Relaxed structures: Ru2Al3

In Ru2Al3, every Al atom was replaced by Si, Cu or Ga. Each began in the structure of Ru2Al3, and the atoms and the lattice relaxed within its symmetry.

Ru2Si3 (I4/mmm), spin-polarized, unstable to distortion according to a learned potential, relaxed in r2SCAN (our DFT code):
{"group": "I4/mmm", "cell": {"a": 3.115, "c": 13.285}, "sites": [["Ru", "4e", 0, 0, 0.3875], ["Si", "2a", 0, 0, 0], ["Si", "4e", 0, 0, 0.1978]]}

Ru2Si3 (I4/mmm), spin-polarized, unstable to distortion according to a learned potential, relaxed in PBEsol (our DFT code):
{"group": "I4/mmm", "cell": {"a": 3.099, "c": 13.292}, "sites": [["Ru", "4e", 0, 0, 0.3886], ["Si", "2a", 0, 0, 0], ["Si", "4e", 0, 0, 0.1982]]}

Ru2Si3 (I4/mmm), spin-polarized, unstable to distortion according to a learned potential, relaxed in LDA (VASP):
{"group": "I4/mmm", "cell": {"a": 3.086, "c": 13.244}, "sites": [["Ru", "4e", 0, 0, 0.3887], ["Si", "2a", 0, 0, 0], ["Si", "4e", 0, 0, 0.1981]]}

Ru2Si3 (I4/mmm), spin-polarized, unstable to distortion according to a learned potential, relaxed in r2SCAN+D3(BJ) (our DFT code):
{"group": "I4/mmm", "cell": {"a": 3.099, "c": 13.225}, "sites": [["Ru", "4e", 0, 0, 0.388], ["Si", "2a", 0, 0, 0], ["Si", "4e", 0, 0, 0.198]]}

Ru2Si3 (I4/mmm), spin-polarized, unstable to distortion according to a learned potential, relaxed in HSE06 (our DFT code):
{"group": "I4/mmm", "cell": {"a": 3.103, "c": 13.341}, "sites": [["Ru", "4e", 0, 0, 0.3859], ["Si", "2a", 0, 0, 0], ["Si", "4e", 0, 0, 0.197]]}

Ru2Cu3 (I4/mmm), relaxed in PBEsol (our DFT code):
{"group": "I4/mmm", "cell": {"a": 2.539, "c": 19.069}, "sites": [["Cu", "2a", 0, 0, 0], ["Cu", "4e", 0, 0, 0.2028], ["Ru", "4e", 0, 0, 0.3979]]}

Ru2Cu3 (I4/mmm), relaxed in LDA (VASP):
{"group": "I4/mmm", "cell": {"a": 2.521, "c": 18.89}, "sites": [["Cu", "2a", 0, 0, 0], ["Cu", "4e", 0, 0, 0.2032], ["Ru", "4e", 0, 0, 0.3977]]}

Ru2Cu3 (I4/mmm), relaxed in r2SCAN+D3(BJ) (our DFT code):
{"group": "I4/mmm", "cell": {"a": 2.53, "c": 19.133}, "sites": [["Cu", "2a", 0, 0, 0], ["Cu", "4e", 0, 0, 0.2032], ["Ru", "4e", 0, 0, 0.3977]]}

Ru2Cu3 (I4/mmm), relaxed in HSE06 (our DFT code):
{"group": "I4/mmm", "cell": {"a": 2.501, "c": 20.127}, "sites": [["Cu", "2a", 0, 0, 0], ["Cu", "4e", 0, 0, 0.2026], ["Ru", "4e", 0, 0, 0.3979]]}

Ru2Ga3 (I4/mmm), relaxed in PBEsol (our DFT code):
{"group": "I4/mmm", "cell": {"a": 3.102, "c": 14.204}, "sites": [["Ga", "2a", 0, 0, 0], ["Ga", "4e", 0, 0, 0.1963], ["Ru", "4e", 0, 0, 0.3952]]}

Ru2Ga3 (I4/mmm), relaxed in LDA (VASP):
{"group": "I4/mmm", "cell": {"a": 3.082, "c": 14.073}, "sites": [["Ga", "2a", 0, 0, 0], ["Ga", "4e", 0, 0, 0.1966], ["Ru", "4e", 0, 0, 0.3951]]}

Ru2Ga3 (I4/mmm), relaxed in r2SCAN+D3(BJ) (our DFT code):
{"group": "I4/mmm", "cell": {"a": 3.098, "c": 14.16}, "sites": [["Ga", "2a", 0, 0, 0], ["Ga", "4e", 0, 0, 0.1967], ["Ru", "4e", 0, 0, 0.3947]]}

Ru2Ga3 (I4/mmm), relaxed in r2SCAN-L (VASP):
{"group": "I4/mmm", "cell": {"a": 3.13, "c": 14.288}, "sites": [["Ga", "2a", 0, 0, 0], ["Ga", "4e", 0, 0, 0.1967], ["Ru", "4e", 0, 0, 0.3948]]}

Ru2Ga3 (I4/mmm), relaxed in HSE06 (our DFT code):
{"group": "I4/mmm", "cell": {"a": 3.102, "c": 14.277}, "sites": [["Ga", "2a", 0, 0, 0], ["Ga", "4e", 0, 0, 0.1952], ["Ru", "4e", 0, 0, 0.3941]]}

Ru2Ga3 (I4/mmm), held on the lattice of Ru2Al3, relaxed in r2SCAN (our DFT code):
{"group": "I4/mmm", "cell": {"a": 3.078, "c": 14.267}, "sites": [["Ga", "2a", 0, 0, 0], ["Ga", "4e", 0, 0, 0.1964], ["Ru", "4e", 0, 0, 0.395]]}

Ru2Ga3 (I4/mmm), held on the lattice of Ru2Al3, relaxed in PBEsol (our DFT code):
{"group": "I4/mmm", "cell": {"a": 3.075, "c": 14.239}, "sites": [["Ga", "2a", 0, 0, 0], ["Ga", "4e", 0, 0, 0.1963], ["Ru", "4e", 0, 0, 0.3954]]}

Ru2Ga3 (I4/mmm), held on the lattice of Ru2Al3, relaxed in LDA (VASP):
{"group": "I4/mmm", "cell": {"a": 3.058, "c": 14.141}, "sites": [["Ga", "2a", 0, 0, 0], ["Ga", "4e", 0, 0, 0.1965], ["Ru", "4e", 0, 0, 0.3953]]}

Ru2Ga3 (I4/mmm), held on the lattice of Ru2Al3, relaxed in r2SCAN+D3(BJ) (our DFT code):
{"group": "I4/mmm", "cell": {"a": 3.065, "c": 14.191}, "sites": [["Ga", "2a", 0, 0, 0], ["Ga", "4e", 0, 0, 0.1967], ["Ru", "4e", 0, 0, 0.395]]}

Ru2Ga3 (I4/mmm), held on the lattice of Ru2Al3, relaxed in HSE06 (our DFT code):
{"group": "I4/mmm", "cell": {"a": 3.065, "c": 14.272}, "sites": [["Ga", "2a", 0, 0, 0], ["Ga", "4e", 0, 0, 0.1953], ["Ru", "4e", 0, 0, 0.3944]]}
